Relaxed structures: Cd6MgSeTe6

The amount of In in Cd6MgSeTe6 was varied, by putting it in place of one Cd atom (site 4 of 6) in cells of 28 and 14 atoms. In each cell the atoms and the lattice relaxed.

Cd6MgSeTe6 (Cm), relaxed in PBE (VASP):
{"group": "Cm", "cell": {"a": 20.123, "b": 4.633, "c": 11.327, "beta": 111.88}, "sites": [["Cd", "2a", 0.0707, 0.5, 0.7136], ["Cd", "2a", 0.1489, 0, 0.4248], ["Cd", "2a", 0.2141, 0.5, 0.1557], ["Cd", "2a", 0.2849, 0, 0.8609], ["Cd", "2a", 0.3502, 0.5, 0.5634], ["Cd", "2a", 0.4316, 0, 0.2862], ["Mg", "2a", 0.4997, 0.5, 0.9956], ["Se", "2a", 0.2135, 0.5, 0.3941], ["Te", "2a", 0.0038, 0, 0.2462], ["Te", "2a", 0.0711, 0.5, 0.9667], ["Te", "2a", 0.143, 0, 0.6739], ["Te", "2a", 0.2856, 0, 0.1137], ["Te", "2a", 0.3572, 0.5, 0.8214], ["Te", "2a", 0.4258, 0, 0.5338]]}

Cd6MgSeTe6 (Cm), relaxed in rSCAN (VASP):
{"group": "Cm", "cell": {"a": 19.938, "b": 4.593, "c": 11.227, "beta": 111.87}, "sites": [["Cd", "2a", 0.0706, 0.5, 0.7131], ["Cd", "2a", 0.1494, 0, 0.4246], ["Cd", "2a", 0.2142, 0.5, 0.1559], ["Cd", "2a", 0.2845, 0, 0.8612], ["Cd", "2a", 0.3497, 0.5, 0.5634], ["Cd", "2a", 0.4321, 0, 0.2869], ["Mg", "2a", 0.4997, 0.5, 0.9952], ["Se", "2a", 0.2134, 0.5, 0.394], ["Te", "2a", 0.0041, 0, 0.2463], ["Te", "2a", 0.0713, 0.5, 0.9665], ["Te", "2a", 0.1428, 0, 0.6732], ["Te", "2a", 0.2858, 0, 0.1144], ["Te", "2a", 0.3569, 0.5, 0.8215], ["Te", "2a", 0.4255, 0, 0.5339]]}

In substituting for Cd (site 4 of 6) in Cd6MgSeTe6 (Cm), 8.33% In, relaxed in PBE (VASP):
28
Lattice="0.006 -9.3447 -0.0008 10.098 -2.3427 0.0039 -4.2498 4.6759 10.5216" pbc="T T T"
Te 5.264 -9.343 1.19
Te 5.292 -4.674 1.165
Cd 3.674 -6.992 1.603
Cd 3.676 -2.356 1.602
Te -0.98 -4.675 2.598
Te -1.025 0.011 2.596
Cd 7.472 -9.323 3.015
Cd 7.489 -4.701 3.005
Se 2.682 -6.945 4.143
Se 2.683 -2.413 4.136
Cd 1.208 -4.68 4.472
In 1.292 -0.007 4.452
Te 6.363 -4.679 5.627
Te 6.317 -0.004 5.629
Cd 4.713 -2.365 5.943
Cd 4.714 -6.995 5.951
Te 0.021 -4.678 7.097
Te -0.008 0.012 7.12
Cd -1.594 -2.357 7.531
Cd -1.629 2.361 7.525
Te 3.725 -6.998 8.648
Te 3.719 -2.344 8.64
Cd 2.124 0.001 9.039
Cd 2.096 -4.672 9.061
Te -2.698 -2.33 10.181
Te -2.703 2.342 10.187
Mg 5.854 -7.008 10.489
Mg 5.848 -2.339 10.485

In substituting for Cd (site 4 of 6) in Cd6MgSeTe6 (Cm), 8.33% In, relaxed in rSCAN (VASP):
28
Lattice="0.005 -9.2769 -0.001 9.9969 -2.3246 0.002 -4.2088 4.6418 10.4184" pbc="T T T"
Te 5.204 -9.276 1.184
Te 5.244 -4.639 1.151
Cd 3.639 -6.936 1.593
Cd 3.641 -2.344 1.589
Te -0.976 -4.644 2.574
Te -1.002 0.013 2.584
Cd 7.398 -9.262 2.99
Cd 7.423 -4.659 2.976
Se 2.655 -6.873 4.1
Se 2.654 -2.413 4.092
Cd 1.194 -4.643 4.426
In 1.32 -0.003 4.401
Te 6.299 -4.643 5.571
Te 6.237 -0.004 5.574
Cd 4.661 -6.935 5.888
Cd 4.658 -2.354 5.88
Te 0.012 -4.647 7.024
Te -0.011 0.013 7.03
Cd -1.619 2.338 7.447
Cd -1.574 -2.335 7.458
Te 3.681 -6.947 8.562
Te 3.67 -2.329 8.552
Cd 2.093 0.002 8.94
Cd 2.065 -4.642 8.973
Te -2.671 -2.313 10.084
Te -2.679 2.324 10.089
Mg 5.793 -6.956 10.387
Mg 5.785 -2.323 10.378

In substituting for Cd (site 4 of 6) in Cd6MgSeTe6 (Cm), 16.7% In, relaxed in PBE (VASP):
14
Lattice="0 -4.7736 0 -10.0253 2.3868 -0.01 4.2108 0 -10.4883" pbc="T T T"
Te -0.596 -2.387 -9.339
Cd -2.148 0 -8.919
Te -6.845 -2.387 -7.891
Cd 1.605 -2.387 -7.498
Se -3.14 0 -6.374
In -4.469 -2.387 -6.066
Te 0.476 -2.387 -4.874
Cd -1.103 0 -4.564
Te -5.843 -2.387 -3.405
Cd -7.411 0 -2.972
Te -2.136 0 -1.879
Cd -3.707 -2.387 -1.494
Te -8.532 0 -0.322
Mg -0.012 0 -0.024

In substituting for Cd (site 4 of 6) in Cd6MgSeTe6 (Cm), 16.7% In, relaxed in rSCAN (VASP):
14
Lattice="0 -4.7688 0 -9.8572 2.3844 -0.022 4.1275 0 -10.3696" pbc="T T T"
Te -0.602 -2.384 -9.23
Cd -2.119 0 -8.814
Te -6.73 -2.384 -7.797
Cd 1.586 -2.384 -7.408
Se -3.119 0 -6.305
In -4.357 -2.384 -6.015
Te 0.441 -2.384 -4.819
Cd -1.102 0 -4.52
Te -5.755 -2.384 -3.399
Cd -7.283 0 -2.961
Te -2.116 0 -1.856
Cd -3.654 -2.384 -1.488
Te -8.39 0 -0.331
Mg -0.004 0 -0.022
